Computed properties of RbKSrCr2O8 (R3m)

This crystal was modelled from K2SrCr2O8 (R-3m) by replacing 50% of the K by Rb in an ordered pattern.

Method
HSE06: hybrid DFT (our DFT code), gave the structure
r2SCAN: meta-GGA DFT (our DFT code), relaxed for itself
LDA+U: local-orbital DFT (SIESTA; U = 3 eV on Cr 3d), at the HSE06 geometry
PET-OMAD-S: machine-learned potential, relaxed for itself

Computing times, on virtual CPUs of a shared AMD EPYC server
Method | k-points | One run
HSE06 (our DFT code) | 6×6×6 | 2.3 min on 6 CPUs
HSE06 (VASP) | 3×3×3 | not given
r2SCAN (our DFT code) | 6×6×6 | 83 s on 1 CPU
LDA+U (SIESTA) | 6×6×6 | not given
revTPSS (VASP) | 6×6×6 | not given
MN12-SX (VASP) | 3×3×3 | not given
PET-OMAD-S | n/a | under 1 s on 1 CPU
One run is the wall time to compute the 13-atom cell from scratch, at fixed geometry with those k-points, plus any analysis of its bands, orbitals and charges, which differs between methods. Semilocal runs correct the energies, forces and stresses of HSE06 (VASP) for a coarse k-mesh, and a single run's time leaves them out.

The properties listed below are for a state with no moment on Cr.

Structure
The crystal is trigonal (R3m). Its primitive cell in extended XYZ format, in Å:
13
Lattice="2.8723 4.975 0 -2.8723 4.975 0 0 -3.3167 7.203" pbc="T T T"
O 0 0 7.007
O 0 6.633 0.215
O 1.339 2.544 5.281
O -1.341 4.091 1.929
O 0 4.862 5.281
O 0 1.768 1.929
O -1.339 2.544 5.281
O 1.341 4.091 1.929
Rb 0 0 4.276
K 0 6.633 2.875
Cr 0 3.317 1.407
Cr 0 3.317 5.81
Sr 0 0 0.001

Sr has 6 O at 2.61 to 2.62 Å; Cr has 4 O at 1.60 to 1.63 Å.

Properties
Method | Band gap (eV) | Formation energy (eV/atom) | Volume per atom (Å³) | Harmonic-mean electron mass (m_e)
HSE06 | 4.49 | −2.016 | 15.84 | 2.613
r2SCAN | 3.18 | −2.339 | 15.45 | 2.983
LDA+U | 3.09 | n/a | n/a | n/a
PET-OMAD-S | n/a | n/a | 15.26 | n/a

In HSE06 the gap is indirect; the valence edge is mainly O p.

Stability
At 0 K, PBEsol in our DFT code finds it unstable, with imaginary vibration at the zone centre (down to 61i cm⁻¹).